Relaxed structures: Ag3In

In Ag3In, one In atom in 6 was replaced by Zn, Sn or Pb. All runs used one cell of 24 atoms, in which the atoms and the lattice relaxed.

Ag3In (P63/mmc), relaxed in r2SCAN:
{"group": "P6_3/mmc", "cell": {"a": 5.944, "c": 4.794}, "sites": [["Ag", "6h", 0.1646, 0.3293, 0.25], ["In", "2d", "1/3", "2/3", 0.75]]}

Ag3In (P63/mmc), relaxed in PBEsol:
{"group": "P6_3/mmc", "cell": {"a": 5.874, "c": 4.743}, "sites": [["Ag", "6h", 0.1648, 0.3296, 0.25], ["In", "2d", "1/3", "2/3", 0.75]]}

Ag3In (P63/mmc), relaxed in r2SCAN+SOC:
{"group": "P6_3/mmc", "cell": {"a": 5.942, "c": 4.787}, "sites": [["Ag", "6h", 0.1646, 0.3293, 0.75], ["In", "2c", "1/3", "2/3", 0.25]]}

Ag3In (P63/mmc), relaxed in HSE06:
{"group": "P6_3/mmc", "cell": {"a": 5.977, "c": 4.827}, "sites": [["Ag", "6h", 0.165, 0.3299, 0.75], ["In", "2c", "1/3", "2/3", 0.25]]}

Zn substituting for In in Ag3In (P63/mmc), 1 in 6, relaxed in r2SCAN:
{"group": "R32", "cell": {"a": 10.239, "c": 14.301}, "sites": [["Ag", "9d", 0, 0.5057, 0], ["Ag", "9e", 0, 0.8301, 0.5], ["Ag", "18f", 0.0013, 0.835, 0.8357], ["Ag", "18f", 0.0059, 0.5032, 0.6668], ["In", "6c", 0, 0, 0.3331], ["In", "9e", 0, 0.333, 0.5], ["Zn", "3a", 0, 0, 0]]}

Zn substituting for In in Ag3In (P63/mmc), 1 in 6, relaxed in PBEsol:
{"group": "R32", "cell": {"a": 10.118, "c": 14.16}, "sites": [["Ag", "9d", 0, 0.5053, 0], ["Ag", "9e", 0, 0.8304, 0.5], ["Ag", "18f", 0.0011, 0.8348, 0.8357], ["Ag", "18f", 0.0054, 0.503, 0.6667], ["In", "6c", 0, 0, 0.333], ["In", "9e", 0, 0.333, 0.5], ["Zn", "3a", 0, 0, 0]]}

Zn substituting for In in Ag3In (P63/mmc), 1 in 6, relaxed in r2SCAN+SOC:
{"group": "R32", "cell": {"a": 10.235, "c": 14.288}, "sites": [["Ag", "9d", 0, 0.5057, 0], ["Ag", "9e", 0, 0.8301, 0.5], ["Ag", "18f", 0.0013, 0.835, 0.8357], ["Ag", "18f", 0.0059, 0.5032, 0.6667], ["In", "6c", 0, 0, 0.3331], ["In", "9e", 0, 0.333, 0.5], ["Zn", "3a", 0, 0, 0]]}

Zn substituting for In in Ag3In (P63/mmc), 1 in 6, relaxed in HSE06:
{"group": "R32", "cell": {"a": 10.3, "c": 14.416}, "sites": [["Ag", "9d", 0, 0.5052, 0], ["Ag", "9e", 0, 0.8308, 0.5], ["Ag", "18f", 0.0012, 0.8346, 0.8353], ["Ag", "18f", 0.0051, 0.5026, 0.667], ["In", "6c", 0, 0, 0.333], ["In", "9e", 0, 0.3333, 0.5], ["Zn", "3a", 0, 0, 0]]}

Sn substituting for In in Ag3In (P63/mmc), 1 in 6, relaxed in r2SCAN:
{"group": "R32", "cell": {"a": 10.314, "c": 14.401}, "sites": [["Ag", "9d", 0, 0.5005, 0], ["Ag", "9e", 0, 0.8309, 0.5], ["Ag", "18f", 0.0001, 0.8308, 0.1674], ["Ag", "18f", 0.0015, 0.5036, 0.3334], ["In", "6c", 0, 0, 0.3339], ["In", "9e", 0, 0.3331, 0.5], ["Sn", "3a", 0, 0, 0]]}

Sn substituting for In in Ag3In (P63/mmc), 1 in 6, relaxed in PBEsol:
{"group": "R32", "cell": {"a": 10.188, "c": 14.253}, "sites": [["Ag", "9d", 0, 0.5001, 0], ["Ag", "9e", 0, 0.8311, 0.5], ["Ag", "18f", 0.0001, 0.831, 0.1675], ["Ag", "18f", 0.0011, 0.5034, 0.3332], ["In", "6c", 0, 0, 0.3339], ["In", "9e", 0, 0.3334, 0.5], ["Sn", "3a", 0, 0, 0]]}

Sn substituting for In in Ag3In (P63/mmc), 1 in 6, relaxed in r2SCAN+SOC:
{"group": "R32", "cell": {"a": 10.305, "c": 14.396}, "sites": [["Ag", "9d", 0, 0.5003, 0], ["Ag", "9e", 0, 0.831, 0.5], ["Ag", "18f", 0.0001, 0.8308, 0.1675], ["Ag", "18f", 0.0015, 0.5036, 0.3333], ["In", "6c", 0, 0, 0.3339], ["In", "9e", 0, 0.3332, 0.5], ["Sn", "3a", 0, 0, 0]]}

Sn substituting for In in Ag3In (P63/mmc), 1 in 6, relaxed in HSE06:
{"group": "R32", "cell": {"a": 10.373, "c": 14.491}, "sites": [["Ag", "9d", 0, 0.5, 0], ["Ag", "9e", 0, 0.831, 0.5], ["Ag", "18f", 0, 0.8313, 0.1673], ["Ag", "18f", 0.0011, 0.5031, 0.3335], ["In", "6c", 0, 0, 0.334], ["In", "9e", 0, 0.333, 0.5], ["Sn", "3a", 0, 0, 0]]}

Pb substituting for In in Ag3In (P63/mmc), 1 in 6, relaxed in r2SCAN:
{"group": "R32", "cell": {"a": 10.352, "c": 14.449}, "sites": [["Ag", "9d", 0, 0.8328, 0], ["Ag", "9e", 0, 0.4992, 0.5], ["Ag", "18f", 0.0021, 0.8289, 0.6693], ["Ag", "18f", 0.0052, 0.506, 0.8323], ["In", "6c", 0, 0, 0.1667], ["In", "9d", 0, 0.3361, 0], ["Pb", "3b", 0, 0, 0.5]]}

Pb substituting for In in Ag3In (P63/mmc), 1 in 6, relaxed in PBEsol:
{"group": "R32", "cell": {"a": 10.222, "c": 14.299}, "sites": [["Ag", "9d", 0, 0.8326, 0], ["Ag", "9e", 0, 0.4986, 0.5], ["Ag", "18f", 0.0018, 0.8294, 0.6694], ["Ag", "18f", 0.0047, 0.5059, 0.8323], ["In", "6c", 0, 0, 0.1664], ["In", "9d", 0, 0.3359, 0], ["Pb", "3b", 0, 0, 0.5]]}

Pb substituting for In in Ag3In (P63/mmc), 1 in 6, relaxed in r2SCAN+SOC:
{"group": "R32", "cell": {"a": 10.343, "c": 14.443}, "sites": [["Ag", "9d", 0, 0.499, 0], ["Ag", "9e", 0, 0.8327, 0.5], ["Ag", "18f", 0.0019, 0.8289, 0.1694], ["Ag", "18f", 0.0052, 0.5061, 0.3323], ["In", "6c", 0, 0, 0.3334], ["In", "9e", 0, 0.3359, 0.5], ["Pb", "3a", 0, 0, 0]]}

Pb substituting for In in Ag3In (P63/mmc), 1 in 6, relaxed in HSE06:
{"group": "R32", "cell": {"a": 10.409, "c": 14.549}, "sites": [["Ag", "9d", 0, 0.8327, 0], ["Ag", "9e", 0, 0.4988, 0.5], ["Ag", "18f", 0.0019, 0.8296, 0.6692], ["Ag", "18f", 0.0047, 0.5054, 0.8325], ["In", "6c", 0, 0, 0.1663], ["In", "9d", 0, 0.3357, 0], ["Pb", "3b", 0, 0, 0.5]]}
